Relaxed structures: ScAsTe

In ScAsTe, a fraction x of the Sc atoms was replaced by La. Every composition used one cell of 12 atoms with 4 of these sites, and the atoms and the lattice relaxed.

ScAsTe (Pnma), relaxed in PBEsol (VASP):
{"group": "Pnma", "cell": {"a": 7.148, "b": 3.887, "c": 9.327}, "sites": [["As", "4c", 0.1052, 0.25, 0.5416], ["Sc", "4c", 0.2374, 0.25, 0.8409], ["Te", "4c", 0.0787, 0.25, 0.1481]]}

LaSc3As4Te4 (Pm), relaxed in PBEsol (VASP):
{"group": "Pm", "cell": {"a": 7.3, "b": 3.944, "c": 9.639, "beta": 90.01}, "sites": [["As", "1a", 0.3952, 0, 0.9536], ["As", "1a", 0.9091, 0, 0.5569], ["As", "1b", 0.1114, 0.5, 0.4723], ["As", "1b", 0.5975, 0.5, 0.0336], ["La", "1b", 0.7344, 0.5, 0.3428], ["Sc", "1a", 0.2694, 0, 0.6647], ["Sc", "1a", 0.764, 0, 0.8404], ["Sc", "1b", 0.2357, 0.5, 0.1488], ["Te", "1a", 0.391, 0, 0.3458], ["Te", "1a", 0.9336, 0, 0.1339], ["Te", "1b", 0.0832, 0.5, 0.8497], ["Te", "1b", 0.5754, 0.5, 0.6575]]}

LaSc3As4Te4 (Pm), relaxed in r2SCAN (VASP):
{"group": "Pm", "cell": {"a": 7.41, "b": 3.987, "c": 9.84, "beta": 90.3}, "sites": [["As", "1a", 0.4003, 0, 0.9534], ["As", "1a", 0.9133, 0, 0.5571], ["As", "1b", 0.1079, 0.5, 0.4744], ["As", "1b", 0.5947, 0.5, 0.0328], ["La", "1b", 0.7336, 0.5, 0.3437], ["Sc", "1a", 0.2682, 0, 0.6671], ["Sc", "1a", 0.7646, 0, 0.8397], ["Sc", "1b", 0.2365, 0.5, 0.1453], ["Te", "1a", 0.3901, 0, 0.3422], ["Te", "1a", 0.935, 0, 0.1367], ["Te", "1b", 0.0822, 0.5, 0.8498], ["Te", "1b", 0.5736, 0.5, 0.6577]]}

LaScAs2Te2 (Pmn21), relaxed in PBEsol (VASP):
{"group": "Pmn2_1", "cell": {"a": 4.006, "b": 7.543, "c": 9.745}, "sites": [["As", "2a", 0, 0.3243, 0.9553], ["As", "2a", 0, 0.8658, 0.5377], ["La", "2a", 0, 0.485, 0.6575], ["Sc", "2a", 0, 0.9804, 0.8427], ["Te", "2a", 0, 0.3075, 0.3535], ["Te", "2a", 0, 0.856, 0.1533]]}

LaScAs2Te2 (Pmn21), relaxed in r2SCAN (VASP):
{"group": "Pmn2_1", "cell": {"a": 4.054, "b": 7.654, "c": 9.949}, "sites": [["As", "2a", 0, 0.3212, 0.9554], ["As", "2a", 0, 0.8621, 0.5367], ["La", "2a", 0, 0.4844, 0.6572], ["Sc", "2a", 0, 0.9812, 0.8432], ["Te", "2a", 0, 0.3069, 0.3526], ["Te", "2a", 0, 0.8565, 0.155]]}

La3ScAs4Te4 (Pm), relaxed in PBEsol (VASP):
{"group": "Pm", "cell": {"a": 7.623, "b": 4.081, "c": 10.032, "beta": 90.87}, "sites": [["As", "1a", 0.0923, 0, 0.5361], ["As", "1a", 0.6129, 0, 0.9667], ["As", "1b", 0.4295, 0.5, 0.0449], ["As", "1b", 0.902, 0.5, 0.4545], ["La", "1a", 0.2286, 0, 0.8517], ["La", "1a", 0.7242, 0, 0.653], ["La", "1b", 0.2726, 0.5, 0.3357], ["Sc", "1b", 0.7722, 0.5, 0.1603], ["Te", "1a", 0.0584, 0, 0.1503], ["Te", "1a", 0.6048, 0, 0.336], ["Te", "1b", 0.403, 0.5, 0.6487], ["Te", "1b", 0.8996, 0.5, 0.8621]]}

La3ScAs4Te4 (Pm), relaxed in r2SCAN (VASP):
{"group": "Pm", "cell": {"a": 7.767, "b": 4.133, "c": 10.208, "beta": 90.61}, "sites": [["As", "1a", 0.0885, 0, 0.5358], ["As", "1a", 0.6096, 0, 0.9667], ["As", "1b", 0.4341, 0.5, 0.0448], ["As", "1b", 0.9059, 0.5, 0.4559], ["La", "1a", 0.2287, 0, 0.8522], ["La", "1a", 0.7245, 0, 0.653], ["La", "1b", 0.2715, 0.5, 0.3357], ["Sc", "1b", 0.7706, 0.5, 0.1603], ["Te", "1a", 0.0566, 0, 0.1508], ["Te", "1a", 0.6029, 0, 0.336], ["Te", "1b", 0.4051, 0.5, 0.6497], ["Te", "1b", 0.902, 0.5, 0.8592]]}

LaAsTe (Pnma), relaxed in HSE06 (VASP):
{"group": "Pnma", "cell": {"a": 7.874, "b": 4.168, "c": 10.357}, "sites": [["As", "4c", 0.0883, 0.25, 0.5383], ["La", "4c", 0.2234, 0.25, 0.8436], ["Te", "4c", 0.0933, 0.25, 0.1498]]}
